Computed properties of PdNi3Si2 (P-3m1)

This crystal was built from PtNi3Si2 (P-3m1; itself made from Ni2Si by substitution) by replacing Pt by Pd.

How was it computed?
Structure relaxed by PBE in the program VASP. Relaxed separately: the machine-learned potential SevenNet-0.

Computing times, on virtual CPUs of a shared server
Method | k-points | One run
PBE (VASP) | 11×11×7 | 1.8 min on 1 CPU
SevenNet-0 | n/a | under 1 s on 1 CPU
One run is the wall time to compute the 6-atom cell from scratch, at fixed geometry with those k-points, plus any analysis of its bands, orbitals and charges, which differs between methods.

A machine-learned potential finds that this structure, once disturbed, distorts and gains at least 71 meV per atom. The density of states is a broadened average over interpolated bands, and can be 20% or more from the value at the Fermi level itself. The properties listed below are for a state with no moment on Ni.

Where are the atoms?
data_PdNi3Si2
_symmetry_space_group_name_H-M 'P-3m1'
_symmetry_Int_Tables_number 164
_cell_length_a 3.948
_cell_length_b 3.948
_cell_length_c 5.291
_cell_angle_alpha 90
_cell_angle_beta 90
_cell_angle_gamma 120
loop_
_atom_site_label
_atom_site_fract_x
_atom_site_fract_y
_atom_site_fract_z
Si1 0.6667 0.3333 0.226
Ni1 0.3333 0.6667 0.2323
Ni2 0 0 0
Pd1 0 0 0.5

What does the calculation predict?
Method | Formation energy (eV/atom) | Volume per atom (Å³) | Bulk modulus (GPa) | Density of states at E_F (states/eV per atom)
PBE | −0.498 | 11.90 | n/a | 0.55
SevenNet-0 | −0.551 | 11.85 | 217 | n/a

It has no band gap in PBE, and the states at the Fermi level are mainly Ni d.

What is known of its stability?
At 0 K, SevenNet-0 finds it unstable, with imaginary vibration in a supercell of 48 atoms (down to 49i cm⁻¹).